Relaxed structures: BiSbSeTe2

In a sheet of BiSbSeTe2, every Sb atom was replaced by Sc or As. Each began in the structure of BiSbSeTe2, and the atoms and the in-plane lattice relaxed within its symmetry.

A sheet of BiSbSeTe2, relaxed in PBEsol (GPAW):
10
Lattice="7.296 0 0 0 4.2009 0 0 0 20.1873" pbc="T T F"
Te 4.946 0 6.517
Te 1.138 2.1 6.568
Sb 7.281 0 8.308
Bi 3.653 2.1 8.268
Se 2.431 0 10.094
Se 6.079 2.1 10.094
Sb 4.878 0 11.879
Bi 1.209 2.1 11.919
Te 3.725 2.1 13.619
Te 7.213 0 13.671

A sheet of BiSbSeTe2, relaxed in LDA (CP2K):
10
Lattice="7.2759 0 0 0 4.1914 0 0 0 20.1873" pbc="T T F"
Te 4.92 0 6.535
Te 1.146 2.096 6.58
Sb 7.263 0 8.322
Bi 3.642 2.096 8.283
Se 2.425 0 10.094
Se 6.063 2.096 10.094
Sb 4.862 0 11.865
Bi 1.208 2.096 11.905
Te 3.703 2.096 13.607
Te 7.206 0 13.652

A sheet of BiScSeTe2, relaxed in PBEsol (GPAW):
10
Lattice="7.1922 0 0 0 4.0852 0 0 0 20.202" pbc="T T F"
Te 5.102 0 6.58
Te 1 2.043 6.768
Bi 3.604 2.043 8.103
Sc 0.072 0 8.554
Se 2.397 0 10.101
Se 5.993 2.043 10.101
Sc 4.722 0 11.648
Bi 1.19 2.043 12.099
Te 3.794 2.043 13.434
Te 6.884 0 13.622

A sheet of BiScSeTe2, relaxed in LDA (CP2K):
10
Lattice="7.1539 0 0 0 4.0653 0 0 0 20.202" pbc="T T F"
Te 5.069 0 6.602
Te 0.994 2.033 6.798
Bi 3.585 2.033 8.125
Sc 0.069 0 8.569
Se 2.384 0 10.101
Se 5.961 2.033 10.101
Sc 4.699 0 11.633
Bi 1.183 2.033 12.077
Te 3.774 2.033 13.404
Te 6.853 0 13.6

A sheet of BiAsSeTe2, relaxed in PBEsol (GPAW):
10
Lattice="7.1802 0 0 0 4.0844 0 0 0 20.0051" pbc="T T F"
Te 5.031 0 6.505
Te 0.995 2.042 6.663
Bi 3.617 2.042 8.23
As 7.135 0 8.268
Se 2.393 0 10.003
Se 5.983 2.042 10.003
As 4.831 0 11.737
Bi 1.168 2.042 11.775
Te 3.791 2.042 13.342
Te 6.935 0 13.501

A sheet of BiAsSeTe2, relaxed in r2SCAN (GPAW):
10
Lattice="7.2676 0 0 0 4.1355 0 0 0 20.0051" pbc="T T F"
Te 5.04 0 6.477
Te 1.039 2.068 6.603
As 7.196 0 8.142
Bi 3.668 2.068 8.259
Se 2.422 0 10.003
Se 6.056 2.068 10.003
Bi 1.176 2.068 11.746
As 4.915 0 11.863
Te 3.805 2.068 13.402
Te 7.071 0 13.528

A sheet of BiAsSeTe2, relaxed in LDA (CP2K):
10
Lattice="7.1474 0 0 0 4.074 0 0 0 20.0051" pbc="T T F"
Te 4.995 0 6.522
Te 0.997 2.037 6.677
Bi 3.596 2.037 8.235
As 7.105 0 8.297
Se 2.382 0 10.003
Se 5.956 2.037 10.003
As 4.806 0 11.708
Bi 1.167 2.037 11.77
Te 3.767 2.037 13.328
Te 6.916 0 13.483

A sheet of BiAsSeTe2, held on the lattice of BiSbSeTe2, relaxed in PBEsol (GPAW):
10
Lattice="7.2959 0 0 0 4.201 0 0 0 20.1873" pbc="T T F"
Te 5.104 0 6.68
Te 0.982 2.101 6.829
As 7.241 0 8.397
Bi 3.668 2.101 8.363
Se 2.431 0 10.094
Se 6.079 2.101 10.094
As 4.918 0 11.791
Bi 1.195 2.101 11.824
Te 3.88 2.101 13.358
Te 7.055 0 13.508

A sheet of BiAsSeTe2, held on the lattice of BiSbSeTe2, relaxed in LDA (CP2K):
10
Lattice="7.2764 0 0 0 4.1913 0 0 0 20.1873" pbc="T T F"
Te 5.082 0 6.697
Te 0.989 2.096 6.843
As 7.227 0 8.426
Bi 3.655 2.096 8.368
Se 2.425 0 10.094
Se 6.063 2.096 10.094
As 4.899 0 11.761
Bi 1.195 2.096 11.819
Te 3.861 2.096 13.345
Te 7.044 0 13.49
